Relaxed structures: VTa2NbC4

Films of VTa2NbC4 with (11-20) faces were cut to different thicknesses. Each has the bulk's composition, and bare surfaces. The in-plane lattice was held at the bulk's, and all atoms relaxed.

VTa2NbC4 (R3m), relaxed in PBEsol:
{"group": "R3m", "cell": {"a": 3.1, "c": 30.104}, "sites": [["C", "3a", 0, 0, 0.1215], ["C", "3a", 0, 0, 0.3791], ["C", "3a", 0, 0, 0.6261], ["C", "3a", 0, 0, 0.8734], ["Nb", "3a", 0, 0, 0.0031], ["Ta", "3a", 0, 0, 0.2501], ["Ta", "3a", 0, 0, 0.4969], ["V", "3a", 0, 0, 0.7498]]}

The (11-20) surface of VTa2NbC4 (R3m), 4.6 Å film, relaxed in r2SCAN:
24
Lattice="10.2599 0.0012 0 -0.9481 5.3164 0 0 0 16.0996" pbc="T T F"
C 3.283 3.351 6.442
C 0.453 4.657 6.449
C 8.742 0.586 6.539
C 6.146 2.055 6.518
Ta 5.149 0.078 6.62
Ta 2.351 1.328 6.623
Nb 9.752 2.578 6.629
V 6.972 3.984 6.857
C 3.743 0.693 8.05
V 7.459 1.321 8.05
C 0.95 1.958 8.05
Ta 4.691 2.714 8.05
C 8.391 3.234 8.05
Ta 1.849 3.986 8.05
C 5.541 4.747 8.05
Nb 9.286 5.266 8.05
V 6.972 3.984 9.243
Ta 5.149 0.078 9.48
Ta 2.351 1.328 9.477
Nb 9.752 2.578 9.471
C 8.742 0.586 9.561
C 6.146 2.055 9.581
C 3.283 3.351 9.658
C 0.453 4.657 9.651

The (11-20) surface of VTa2NbC4 (R3m), 4.6 Å film, relaxed in PBEsol:
24
Lattice="10.1931 0 0 -0.9425 5.2852 0 0 0 16.0996" pbc="T T F"
C 3.266 3.325 6.45
C 8.679 0.585 6.535
C 6.114 2.043 6.513
C 0.438 4.625 6.46
Ta 5.149 0.052 6.633
Ta 2.327 1.323 6.631
Nb 9.666 2.591 6.639
V 6.927 3.957 6.799
C 3.728 0.678 8.05
V 7.417 1.311 8.05
C 0.921 1.96 8.05
Ta 4.67 2.68 8.05
C 8.284 3.245 8.05
Ta 1.837 3.966 8.05
C 5.569 4.684 8.05
Nb 9.21 5.25 8.05
V 6.927 3.957 9.301
Ta 5.149 0.052 9.467
Ta 2.327 1.323 9.469
Nb 9.666 2.591 9.461
C 8.679 0.585 9.565
C 6.114 2.043 9.587
C 3.266 3.325 9.65
C 0.438 4.625 9.64

The (11-20) surface of VTa2NbC4 (R3m), 6.2 Å film, relaxed in r2SCAN:
32
Lattice="10.2599 0.0012 0 -0.9481 5.3164 0 0 0 17.6494" pbc="T T F"
C 6.147 2.022 6.545
C 3.284 3.333 6.457
C 0.446 4.678 6.461
Ta 5.203 0.042 6.646
C 8.746 0.606 6.555
Ta 2.341 1.325 6.618
Nb 9.701 2.607 6.637
V 6.98 4 6.834
V 7.454 1.329 7.934
Ta 1.849 3.985 7.934
C 3.75 0.678 7.997
C 0.93 1.979 7.977
Ta 4.701 2.687 7.963
C 8.313 3.288 8.011
C 5.63 4.691 8.028
Nb 9.276 5.293 7.972
C 8.787 0.629 9.638
C 6.104 2.033 9.622
Ta 5.175 0.028 9.686
Ta 2.323 1.327 9.715
Nb 9.75 2.635 9.677
C 3.276 3.336 9.652
V 6.98 3.987 9.715
C 0.456 4.638 9.673
V 7.454 1.342 10.815
Ta 4.729 2.7 11.003
Ta 1.867 3.983 11.031
Nb 9.227 5.266 11.012
C 8.272 3.264 11.095
C 5.673 4.68 11.105
C 3.758 0.675 11.192
C 0.92 2.02 11.189

The (11-20) surface of VTa2NbC4 (R3m), 6.2 Å film, relaxed in PBEsol:
32
Lattice="10.1931 0 0 -0.9425 5.2852 0 0 0 17.6494" pbc="T T F"
C 6.12 2.026 6.541
C 3.263 3.317 6.453
C 0.434 4.637 6.46
C 8.681 0.594 6.555
Ta 2.323 1.32 6.625
Nb 9.635 2.598 6.65
Ta 5.179 0.04 6.655
V 6.934 3.967 6.833
C 3.728 0.674 8.009
V 7.411 1.318 7.991
C 0.915 1.967 7.994
Ta 4.672 2.669 7.98
C 8.254 3.266 8.037
Ta 1.837 3.964 7.958
C 5.604 4.663 8.049
Nb 9.209 5.261 7.992
C 8.725 0.624 9.612
C 6.075 2.02 9.6
C 3.256 3.317 9.64
Ta 5.143 0.027 9.669
Ta 2.308 1.321 9.692
Nb 9.68 2.618 9.658
V 6.939 3.961 9.659
C 0.444 4.61 9.656
V 7.405 1.324 10.816
Ta 4.707 2.683 10.994
Ta 1.852 3.963 11.024
Nb 9.164 5.241 11
C 8.209 3.236 11.094
C 5.649 4.669 11.109
C 3.735 0.674 11.196
C 0.905 1.994 11.189

The (11-20) surface of VTa2NbC4 (R3m), 7.7 Å film, relaxed in r2SCAN:
40
Lattice="10.2599 0.0012 0 -0.9481 5.3164 0 0 0 19.1993" pbc="T T F"
C 0.454 4.711 6.434
C 8.734 0.578 6.485
C 3.307 3.348 6.453
Ta 5.206 0.041 6.648
Ta 2.328 1.302 6.611
C 6.15 1.995 6.553
Nb 9.678 2.567 6.639
V 7 4.064 6.831
Ta 1.838 3.969 7.895
C 3.754 0.672 8.006
V 7.43 1.376 7.956
C 0.923 1.981 7.993
Ta 4.706 2.694 7.953
C 8.304 3.294 8.038
Nb 9.255 5.295 7.971
C 5.651 4.692 8.051
Ta 5.196 0.046 9.6
C 8.808 0.631 9.6
Ta 2.318 1.322 9.6
C 6.111 2.038 9.6
Nb 9.74 2.629 9.6
C 3.275 3.343 9.6
V 7.006 3.911 9.6
C 0.472 4.62 9.6
C 5.651 4.692 11.148
C 3.754 0.672 11.194
V 7.43 1.376 11.243
C 0.923 1.981 11.206
Ta 4.706 2.694 11.247
C 8.304 3.294 11.161
Nb 9.255 5.295 11.228
Ta 1.838 3.969 11.304
V 7 4.064 12.369
Ta 5.206 0.041 12.551
Ta 2.328 1.302 12.589
C 6.15 1.995 12.646
Nb 9.678 2.567 12.56
C 8.734 0.578 12.715
C 3.307 3.348 12.747
C 0.454 4.711 12.765

The (11-20) surface of VTa2NbC4 (R3m), 7.7 Å film, relaxed in PBEsol:
40
Lattice="10.1931 0 0 -0.9425 5.2852 0 0 0 19.1993" pbc="T T F"
C 0.432 4.665 6.446
C 8.659 0.575 6.517
C 6.128 2.028 6.525
C 3.28 3.311 6.45
Ta 2.321 1.316 6.623
Ta 5.207 0.054 6.664
Nb 9.602 2.568 6.659
V 6.936 3.978 6.846
Ta 1.833 3.96 7.923
C 3.732 0.67 8.01
C 0.908 1.974 7.998
Ta 4.688 2.665 7.993
Nb 9.192 5.264 7.998
V 7.418 1.326 8.076
C 8.246 3.275 8.069
C 5.616 4.655 8.078
Ta 5.138 0.026 9.6
C 8.713 0.627 9.6
Ta 2.308 1.322 9.6
C 6.086 2.015 9.6
Nb 9.686 2.627 9.6
C 3.246 3.328 9.6
V 6.942 3.953 9.6
C 0.451 4.6 9.6
V 7.418 1.326 11.123
C 8.246 3.275 11.13
C 5.616 4.655 11.121
C 3.732 0.67 11.189
C 0.908 1.974 11.201
Ta 4.688 2.665 11.207
Nb 9.192 5.264 11.202
Ta 1.833 3.96 11.276
V 6.936 3.978 12.353
Ta 5.207 0.054 12.536
Nb 9.602 2.568 12.54
Ta 2.321 1.316 12.576
C 8.659 0.575 12.682
C 6.128 2.028 12.674
C 3.28 3.311 12.749
C 0.432 4.665 12.753
